Relaxed structures: Mo3Sn

In Mo3Sn, a fraction x of the Sn atoms was replaced by Al. Every composition used one cell of 8 atoms with 2 of these sites, and the atoms and the lattice relaxed.

Mo3Sn (Pm-3n), relaxed in TM (VASP):
{"group": "Pm-3n", "cell": {"a": 5.082}, "sites": [["Mo", "6c", 0, 0.5, 0.25], ["Sn", "2a", 0, 0, 0]]}

Mo3Sn (Pm-3n), relaxed in LAK (VASP):
{"group": "Pm-3n", "cell": {"a": 5.166}, "sites": [["Mo", "6c", 0, 0.5, 0.25], ["Sn", "2a", 0, 0, 0]]}

Mo6AlSn (Pm-3), relaxed in r2SCAN (VASP):
{"group": "Pm-3", "cell": {"a": 5.029}, "sites": [["Al", "1a", 0, 0, 0], ["Mo", "6f", 0, 0.5, 0.2442], ["Sn", "1b", 0.5, 0.5, 0.5]]}

Mo6AlSn (Pm-3), relaxed in PBEsol (VASP):
{"group": "Pm-3", "cell": {"a": 4.998}, "sites": [["Al", "1a", 0, 0, 0], ["Mo", "6f", 0, 0.5, 0.2448], ["Sn", "1b", 0.5, 0.5, 0.5]]}

Mo6AlSn (Pm-3), relaxed in LDA (ABINIT):
{"group": "Pm-3", "cell": {"a": 4.966}, "sites": [["Al", "1a", 0, 0, 0], ["Mo", "6f", 0, 0.5, 0.2446], ["Sn", "1b", 0.5, 0.5, 0.5]]}

Mo6AlSn (Pm-3), relaxed in TM (VASP):
{"group": "Pm-3", "cell": {"a": 5.019}, "sites": [["Al", "1a", 0, 0, 0], ["Mo", "6f", 0, 0.5, 0.2448], ["Sn", "1b", 0.5, 0.5, 0.5]]}

Mo6AlSn (Pm-3), relaxed in LAK (VASP):
{"group": "Pm-3", "cell": {"a": 5.092}, "sites": [["Al", "1a", 0, 0, 0], ["Mo", "6f", 0, 0.5, 0.2427], ["Sn", "1b", 0.5, 0.5, 0.5]]}

Mo6AlSn (Pm-3), relaxed in HSE06 (VASP):
{"group": "Pm-3", "cell": {"a": 5.004}, "sites": [["Al", "1a", 0, 0, 0], ["Mo", "6f", 0, 0.5, 0.242], ["Sn", "1b", 0.5, 0.5, 0.5]]}

Mo3Al (Pm-3n), relaxed in TM (VASP):
{"group": "Pm-3n", "cell": {"a": 4.941}, "sites": [["Al", "2a", 0, 0, 0], ["Mo", "6c", 0, 0.5, 0.25]]}
